InAl3BSb5 (R3m)

This crystal was derived from InAl3BAs5 (R3m; itself made from AlAs by substitution) by replacing As by Sb.

Method
r2SCAN: meta-GGA DFT (VASP), gave the structure
PBEsol: plane-wave DFT (VASP), relaxed for itself
PET-MAD-S 1.6: machine-learned potential, relaxed for itself
mTASK: meta-GGA DFT (VASP), at the r2SCAN geometry

Computing times, on virtual CPUs of a shared Intel Xeon server
Method | k-points | One run
r2SCAN (VASP) | 8×8×8 | 3.5 min on 4 CPUs
PBEsol (VASP) | 8×8×8 | 2.9 min on 2 CPUs
r2SCAN+rVV10 (VASP) | 8×8×8 | 14 min on 2 CPUs
mTASK (VASP) | 8×8×8 | 29 min on 2 CPUs
HSE06 (VASP) | 8×8×8 | 66 min on 16 CPUs
PET-MAD-S 1.6 | n/a | under 1 s on 1 CPU
One run is the wall time to compute the 10-atom cell from scratch, at fixed geometry with those k-points, plus any analysis of its bands, orbitals and charges, which differs between methods. HSE06 (VASP) takes its exact exchange from every second k-point along each axis.

Optical values are for the mean permittivity over polarisations, from direct transitions, broadened by 0.1 eV or more, and lack excitons, local fields and phonons. They have a k-mesh of their own (12×12×12), which can leave them a few per cent off. In tests on transparent crystals, the index at 589 nm was typically 11% too high in PBEsol and 6% too high in r2SCAN. In tests on known crystals, the index and extinction at 193 nm were typically 0.1 off, and at times 0.6. mTASK is a more strongly nonlocal form of the meta-GGA TASK, made for the gaps of low-dimensional materials. The density of states is a broadened average over interpolated bands, and can be 20% or more from the value at the Fermi level itself.

Properties
Property | r2SCAN | PBEsol | PET-MAD-S 1.6 | mTASK
Formation energy (eV/atom) | 0.006 | 0.133 | −0.007 | n/a
Volume per atom (Å³) | 28.43 | 28.06 | 28.23 | n/a
Reflectance at 589 nm (%) | 37.3 | 43.2 | n/a | 29.5
Refractive index at 589 nm | 4.06 | 4.58 | n/a | 3.35
Extinction coefficient at 193 nm | 2.34 | 2.19 | n/a | 2.70
Bulk modulus (GPa) | n/a | n/a | 53 | n/a
Density of states at E_F (states/eV per atom) | 0.03 | 0.05 | n/a | 0.03

It has no band gap in r2SCAN. It has none in HSE06 either.

Stability
At 0 K, PET-MAD-S 1.6 finds no imaginary vibration in a supercell of 40 atoms.

Structure
data_InAl3BSb5
_symmetry_space_group_name_H-M 'R3m'
_symmetry_Int_Tables_number 160
_cell_length_a 4.301
_cell_length_b 4.301
_cell_length_c 53.232
_cell_angle_alpha 90
_cell_angle_beta 90
_cell_angle_gamma 120
loop_
_atom_site_label
_atom_site_fract_x
_atom_site_fract_y
_atom_site_fract_z
B1 0 0 0.7982
Al1 0 0 0.0032
Al2 0 0 0.4042
Al3 0 0 0.1946
Sb1 0 0 0.354
Sb2 0 0 0.755
Sb3 0 0 0.1442
Sb4 0 0 0.5452
Sb5 0 0 0.9533
In1 0 0 0.598